Relaxed structures: Fe4Co3

Films of Fe4Co3 were cut with (001) or (101) faces. Each has the bulk's composition, and bare surfaces. Indices refer to the conventional cell of the ordered crystal (I4/mmm). On the cubic axes of the simpler crystal in which Fe and Co aren't told apart, (001) is of the type {100} and (101) is of the type {710}. The in-plane lattice was held at the bulk's, and all atoms relaxed.

The (001) surface of Fe4Co3 (I4/mmm), 9.8 Å film, spin-polarized, relaxed in r2SCAN:
7
Lattice="2.8356 0 0 0 2.8356 0 0 0 21.4058" pbc="T T F"
Fe 0 0 6.486
Co 1.418 1.418 7.845
Fe 0 0 9.282
Co 1.418 1.418 10.703
Fe 0 0 12.123
Co 1.418 1.418 13.56
Fe 0 0 14.92

The (001) surface of Fe4Co3 (I4/mmm), 9.8 Å film, spin-polarized, relaxed in PBEsol:
7
Lattice="2.7963 0 0 0 2.7963 0 0 0 21.4058" pbc="T T F"
Fe 0 0 6.523
Co 1.398 1.398 7.873
Fe 0 0 9.296
Co 1.398 1.398 10.703
Fe 0 0 12.11
Co 1.398 1.398 13.533
Fe 0 0 14.882

The (101) surface of Fe4Co3 (I4/mmm), 8.3 Å film, spin-polarized, relaxed in r2SCAN:
21
Lattice="2.8356 0 0 -1.4178 10.0924 0 0 0 20.9224" pbc="T T F"
Fe 1.418 1.192 6.539
Fe 1.418 4 6.918
Co 1.418 6.89 7.365
Co 1.418 9.731 7.674
Co 0 2.427 8.029
Fe 0 5.326 8.441
Fe 0 8.085 8.821
Fe 1.418 0.779 9.26
Fe 1.418 3.606 9.668
Co 1.418 6.482 10.104
Co 1.418 9.29 10.461
Co 0 2.005 10.818
Fe 0 4.882 11.254
Fe 0 7.709 11.662
Fe 1.418 0.403 12.102
Fe 1.418 3.162 12.481
Co 1.418 6.061 12.893
Co 1.418 8.849 13.249
Co 0 1.598 13.557
Fe 0 4.488 14.005
Fe 0 7.295 14.383

The (101) surface of Fe4Co3 (I4/mmm), 8.3 Å film, spin-polarized, relaxed in PBEsol:
21
Lattice="2.7963 0 0 -1.3982 9.9484 0 0 0 20.9224" pbc="T T F"
Fe 1.398 1.245 6.595
Fe 1.398 4.006 6.942
Co 1.398 6.79 7.395
Co 1.398 9.607 7.698
Co 0 2.425 8.079
Fe 0 5.209 8.451
Fe 0 7.974 8.831
Fe 1.398 0.783 9.27
Fe 1.398 3.578 9.692
Co 1.398 6.387 10.088
Co 1.398 9.157 10.461
Co 0 1.979 10.834
Fe 0 4.788 11.23
Fe 0 7.583 11.652
Fe 1.398 0.393 12.091
Fe 1.398 3.157 12.472
Co 1.398 5.942 12.844
Co 1.398 8.708 13.224
Co 0 1.577 13.527
Fe 0 4.36 13.98
Fe 0 7.122 14.327
